Relaxed structures: TaC

In TaC, one Ta atom in 27 was replaced by Ca or Sb. All runs used one cell of 54 atoms, in which the atoms and the lattice relaxed.

TaC (Fm-3m), relaxed in SG4 (VASP):
{"group": "Fm-3m", "cell": {"a": 4.441}, "sites": [["C", "4b", 0, 0, 0.5], ["Ta", "4a", 0, 0, 0]]}

Ca substituting for Ta in TaC (Fm-3m), 1 in 27, relaxed in PBEsol (our DFT code):
{"group": "Fm-3m", "cell": {"a": 13.353}, "sites": [["C", "4b", 0, 0, 0.5], ["C", "24e", 0, 0, 0.1728], ["C", "32f", 0.1669, 0.1669, 0.1669], ["C", "48i", 0, 0.1667, 0.3333], ["Ca", "4a", 0, 0, 0], ["Ta", "24e", 0, 0, 0.3365], ["Ta", "32f", 0.1665, 0.1665, 0.3335], ["Ta", "48h", 0, 0.1665, 0.1665]]}

Ca substituting for Ta in TaC (Fm-3m), 1 in 27, relaxed in SG4 (VASP):
{"group": "Fm-3m", "cell": {"a": 13.356}, "sites": [["C", "4b", 0, 0, 0.5], ["C", "24e", 0, 0, 0.1728], ["C", "32f", 0.167, 0.167, 0.167], ["C", "48i", 0, 0.1668, 0.3332], ["Ca", "4a", 0, 0, 0], ["Ta", "24e", 0, 0, 0.3365], ["Ta", "32f", 0.1662, 0.1662, 0.3338], ["Ta", "48h", 0, 0.1664, 0.1664]]}

Ca substituting for Ta in TaC (Fm-3m), 1 in 27, relaxed in r2SCAN (our DFT code, second run):
{"group": "Fm-3m", "cell": {"a": 13.424}, "sites": [["C", "4b", 0, 0, 0.5], ["C", "24e", 0, 0, 0.1732], ["C", "32f", 0.1674, 0.1674, 0.1674], ["C", "48i", 0, 0.1672, 0.3328], ["Ca", "4a", 0, 0, 0], ["Ta", "24e", 0, 0, 0.3371], ["Ta", "32f", 0.1654, 0.1654, 0.3346], ["Ta", "48h", 0, 0.1659, 0.1659]]}

Ca substituting for Ta in TaC (Fm-3m), 1 in 27, relaxed in HSE06 (our DFT code):
{"group": "Fm-3m", "cell": {"a": 13.38}, "sites": [["C", "4b", 0, 0, 0.5], ["C", "24e", 0, 0, 0.1729], ["C", "32f", 0.1676, 0.1676, 0.1676], ["C", "48i", 0, 0.1673, 0.3327], ["Ca", "4a", 0, 0, 0], ["Ta", "24e", 0, 0, 0.3371], ["Ta", "32f", 0.1652, 0.1652, 0.3348], ["Ta", "48h", 0, 0.1657, 0.1657]]}

Ca substituting for Ta in TaC (Fm-3m), 1 in 27, relaxed in HSE03 (our DFT code):
{"group": "Fm-3m", "cell": {"a": 13.388}, "sites": [["C", "4b", 0, 0, 0.5], ["C", "24e", 0, 0, 0.1729], ["C", "32f", 0.1674, 0.1674, 0.1674], ["C", "48i", 0, 0.1671, 0.3329], ["Ca", "4a", 0, 0, 0], ["Ta", "24e", 0, 0, 0.337], ["Ta", "32f", 0.1655, 0.1655, 0.3345], ["Ta", "48h", 0, 0.166, 0.166]]}

Sb substituting for Ta in TaC (Fm-3m), 1 in 27, relaxed in r2SCAN (our DFT code):
{"group": "Fm-3m", "cell": {"a": 13.423}, "sites": [["C", "4b", 0, 0, 0.5], ["C", "24e", 0, 0, 0.1672], ["C", "32f", 0.1656, 0.1656, 0.1656], ["C", "48i", 0, 0.165, 0.335], ["Sb", "4a", 0, 0, 0], ["Ta", "24e", 0, 0, 0.3346], ["Ta", "32f", 0.1682, 0.1682, 0.3318], ["Ta", "48h", 0, 0.1704, 0.1704]]}

Sb substituting for Ta in TaC (Fm-3m), 1 in 27, relaxed in PBEsol (our DFT code):
{"group": "Fm-3m", "cell": {"a": 13.356}, "sites": [["C", "4b", 0, 0, 0.5], ["C", "24e", 0, 0, 0.1673], ["C", "32f", 0.1662, 0.1662, 0.1662], ["C", "48i", 0, 0.1654, 0.3346], ["Sb", "4a", 0, 0, 0], ["Ta", "24e", 0, 0, 0.3346], ["Ta", "32f", 0.1672, 0.1672, 0.3328], ["Ta", "48h", 0, 0.17, 0.17]]}

Sb substituting for Ta in TaC (Fm-3m), 1 in 27, relaxed in SG4 (VASP):
{"group": "Fm-3m", "cell": {"a": 13.358}, "sites": [["C", "4b", 0, 0, 0.5], ["C", "24e", 0, 0, 0.1672], ["C", "32f", 0.1662, 0.1662, 0.1662], ["C", "48i", 0, 0.1654, 0.3346], ["Sb", "4a", 0, 0, 0], ["Ta", "24e", 0, 0, 0.3346], ["Ta", "32f", 0.1672, 0.1672, 0.3328], ["Ta", "48h", 0, 0.17, 0.17]]}

Sb substituting for Ta in TaC (Fm-3m), 1 in 27, relaxed in HSE06 (our DFT code):
{"group": "Fm-3m", "cell": {"a": 13.382}, "sites": [["C", "4b", 0, 0, 0.5], ["C", "24e", 0, 0, 0.1669], ["C", "32f", 0.1656, 0.1656, 0.1656], ["C", "48i", 0, 0.1651, 0.3349], ["Sb", "4a", 0, 0, 0], ["Ta", "24e", 0, 0, 0.3347], ["Ta", "32f", 0.1682, 0.1682, 0.3318], ["Ta", "48h", 0, 0.1703, 0.1703]]}

Sb substituting for Ta in TaC (Fm-3m), 1 in 27, relaxed in HSE03 (our DFT code):
{"group": "Fm-3m", "cell": {"a": 13.388}, "sites": [["C", "4b", 0, 0, 0.5], ["C", "24e", 0, 0, 0.1669], ["C", "32f", 0.1658, 0.1658, 0.1658], ["C", "48i", 0, 0.1652, 0.3348], ["Sb", "4a", 0, 0, 0], ["Ta", "24e", 0, 0, 0.3347], ["Ta", "32f", 0.1679, 0.1679, 0.3321], ["Ta", "48h", 0, 0.1702, 0.1702]]}
